CaYB4 (P6/mmm)

CaYB4 was derived from CaScB4 (P6/mmm) by replacing Sc by Y.

We optimised the atoms and lattice with plane-wave r2SCAN in our DFT code, keeping the symmetry. For comparison we relaxed it with the hybrid HSE06 (our DFT code).

Computing times, on virtual CPUs of a shared AMD EPYC server
Method | k-points | One run
r2SCAN (our DFT code) | 13×13×5 | 22 s on 1 CPU
revTPSS (VASP) | 13×13×5 | not given
HSE06 (our DFT code) | 11×11×4 | 35 s on 2 CPUs
HSEsol+SOC (our DFT code) | 11×11×4 | 61 s on 8 CPUs
One run is the wall time to compute the 6-atom cell from scratch, at fixed geometry with those k-points, plus any analysis of its bands, orbitals and charges, which differs between methods.

The plasma energy is the unscreened one, from the bands' slopes on the Fermi surface, which was sampled on a fine grid of its own, and not on the k-mesh. It is not the plasmon's energy, which is shifted by transitions between bands. Among metals that have been measured, Drude fits to optical data mostly come within 10% of such values for simple and noble metals. They are up to about 40% lower for transition metals and their compounds, and lower still for strongly correlated ones. The mean over directions is a root mean square, and can be far from the value in any one direction: here the values in the basal plane and along c differ by a factor of up to 3.0. The resistivity is only the part that phonons cause in a perfect, ordered crystal, by the Boltzmann equation with harmonic phonons and no thermal expansion. In tests, half of 74 compounds measured 1.1 to 2 times r2SCAN's value, or 1.2 to 2.1 times PBEsol's, in part from their defects. A quarter measured more, carbides often several times as much, and a few about a third less than was computed. The mean over directions is the inverse of the mean conductivity, and is near a polycrystal's value. HSE06 tends to make a metal's bands too wide and its moments too large, so a GGA is often nearer to measurement.

Method | Formation energy (eV/atom) | Volume per atom (Å³) | Resistivity from phonons at 300 K (mean over directions), in μΩ cm | Drude plasma energy (mean over directions), in eV
r2SCAN | −0.425 | 12.23 | 32.4 | 3.82
HSE06 | −0.369 | 12.15 | n/a | n/a

It has no band gap in r2SCAN, and the states at the Fermi level are mainly B p and Y d. It has none in HSE06 or HSEsol+SOC either.

At 0 K, r2SCAN finds no imaginary vibration in a supercell of 300 atoms.

The crystal is hexagonal (P6/mmm). Its primitive cell in extended XYZ format, in Å:
6
Lattice="3.278 0 0 -1.639 2.8388 0 0 0 7.8877" pbc="T T T"
B 0 1.893 2.036
B 1.639 0.946 5.852
B 1.639 0.946 2.036
B 0 1.893 5.852
Ca 0 0 0
Y 0 0 3.944